Computed properties of Pb4MoWCr2O12 (I4/mmm)

Pb4MoWCr2O12 was derived from Sr2MoVO6 (P4/mmm) by replacing V by Cr, then replacing 50% of the Mo by W in an ordered pattern, then replacing Sr by Pb.

Method
The geometry is from LDA (VASP, 520 eV cutoff) under symmetry constraints. Values from the machine-learned potential MACE-MPA-0 follow a separate relaxation.

Computing times, on virtual CPUs of a shared server
Method | k-points | One run
LDA (VASP) | 6×6×6 | 2.9 min on 16 CPUs
rSCAN (VASP) | 6×6×6 | 12 min on 16 CPUs
HSEsol (VASP) | 3×3×3 | 23 min on 16 CPUs
MACE-MPA-0 | n/a | 1 s on 1 CPU
One run is the wall time to compute the 20-atom cell from scratch, at fixed geometry with those k-points, plus any analysis of its bands, orbitals and charges, which differs between methods.

The density of states is a broadened average over interpolated bands, and can be 20% or more from the value at the Fermi level itself. LDA often misses the gap of magnetic compounds like this one. Bulk Pb4MoWCr2O12 was computed with parallel spins. At its relaxed geometry under LDA, one antiparallel start ends about 30 meV per magnetic atom lower, so the moment, gap and stability given are not the ground state's.

Structure
{"space_group": "I4/mmm (No. 139)", "abc_angstrom": [5.526, 5.526, 15.438], "angles": [90, 90, 90], "sites": [["O", "4e", 0, 0, 0.1258], ["O", "4e", 0, 0, 0.374], ["O", "8f", 0.25, 0.25, 0.25], ["O", "8h", 0.2483, 0.2483, 0], ["Cr", "4e", 0, 0, 0.2512], ["Pb", "8g", 0, 0.5, 0.1399], ["W", "2a", 0, 0, 0], ["Mo", "2b", 0, 0, 0.5]]}

Properties
Property | LDA | MACE-MPA-0
Formation energy (eV/atom) | −1.978 | n/a
Spin moment per atom (μB) | 0.22 | n/a
Volume per atom (Å³) | 11.79 | 13.14
Density of states within 0.4 eV of E_F (states/eV per atom) | 0.29 | n/a

It has no band gap in LDA, and the states at the Fermi level are mainly Mo d and Cr d.

Stability
At 0 K, MACE-MPA-0 finds it unstable, with imaginary vibration at the zone centre (down to 130i cm⁻¹).